Relaxed structures: Zn5SSe4

Biaxial strain was applied to Zn5SSe4 in the (0001) plane. Positive strain is tensile. Indices refer to the conventional cell of the ordered crystal (R3m). On the cubic axes of the simpler crystal in which S and Se aren't told apart, (0001) is of the type {111}. The atoms and the rest of the lattice relaxed, so that the only stress is the imposed one.

Zn5SSe4 (R3m), relaxed in PBEsol (Quantum ESPRESSO):
{"group": "R3m", "cell": {"a": 3.942, "c": 48.294}, "sites": [["S", "3a", 0, 0, 0.9497], ["Se", "3a", 0, 0, 0.1506], ["Se", "3a", 0, 0, 0.3485], ["Se", "3a", 0, 0, 0.5517], ["Se", "3a", 0, 0, 0.7496], ["Zn", "3a", 0, 0, 0.201], ["Zn", "3a", 0, 0, 0.3989], ["Zn", "3a", 0, 0, 0.6023], ["Zn", "3a", 0, 0, 0.8], ["Zn", "3a", 0, 0, 0.9977]]}

Zn5SSe4 (R3m), -0.5% biaxial strain in the (0001) plane, relaxed in PBEsol (Quantum ESPRESSO):
{"group": "R3m", "cell": {"a": 3.922, "c": 48.447}, "sites": [["S", "3a", 0, 0, 0.9498], ["Se", "3a", 0, 0, 0.1507], ["Se", "3a", 0, 0, 0.3486], ["Se", "3a", 0, 0, 0.5518], ["Se", "3a", 0, 0, 0.7497], ["Zn", "3a", 0, 0, 0.2009], ["Zn", "3a", 0, 0, 0.3988], ["Zn", "3a", 0, 0, 0.6022], ["Zn", "3a", 0, 0, 0.7999], ["Zn", "3a", 0, 0, 0.9976]]}

Zn5SSe4 (R3m), +0.5% biaxial strain in the (0001) plane, relaxed in PBEsol (Quantum ESPRESSO):
{"group": "R3m", "cell": {"a": 3.961, "c": 48.137}, "sites": [["S", "3a", 0, 0, 0.9496], ["Se", "3a", 0, 0, 0.1505], ["Se", "3a", 0, 0, 0.3484], ["Se", "3a", 0, 0, 0.5516], ["Se", "3a", 0, 0, 0.7495], ["Zn", "3a", 0, 0, 0.2011], ["Zn", "3a", 0, 0, 0.399], ["Zn", "3a", 0, 0, 0.6023], ["Zn", "3a", 0, 0, 0.8001], ["Zn", "3a", 0, 0, 0.9978]]}

Zn5SSe4 (R3m), +1% biaxial strain in the (0001) plane, relaxed in PBEsol (Quantum ESPRESSO):
{"group": "R3m", "cell": {"a": 3.981, "c": 47.981}, "sites": [["S", "3a", 0, 0, 0.0505], ["Se", "3a", 0, 0, 0.2506], ["Se", "3a", 0, 0, 0.4485], ["Se", "3a", 0, 0, 0.6517], ["Se", "3a", 0, 0, 0.8496], ["Zn", "3a", 0, 0, 0.0021], ["Zn", "3a", 0, 0, 0.1998], ["Zn", "3a", 0, 0, 0.3976], ["Zn", "3a", 0, 0, 0.6009], ["Zn", "3a", 0, 0, 0.7988]]}

Zn5SSe4 (R3m), +1% biaxial strain in the (0001) plane, other dimensions held, relaxed in PBEsol (Quantum ESPRESSO):
{"group": "R3m", "cell": {"a": 3.981, "c": 48.295}, "sites": [["S", "3a", 0, 0, 0.0504], ["Se", "3a", 0, 0, 0.2506], ["Se", "3a", 0, 0, 0.4485], ["Se", "3a", 0, 0, 0.6516], ["Se", "3a", 0, 0, 0.8495], ["Zn", "3a", 0, 0, 0.0021], ["Zn", "3a", 0, 0, 0.1999], ["Zn", "3a", 0, 0, 0.3977], ["Zn", "3a", 0, 0, 0.601], ["Zn", "3a", 0, 0, 0.7989]]}
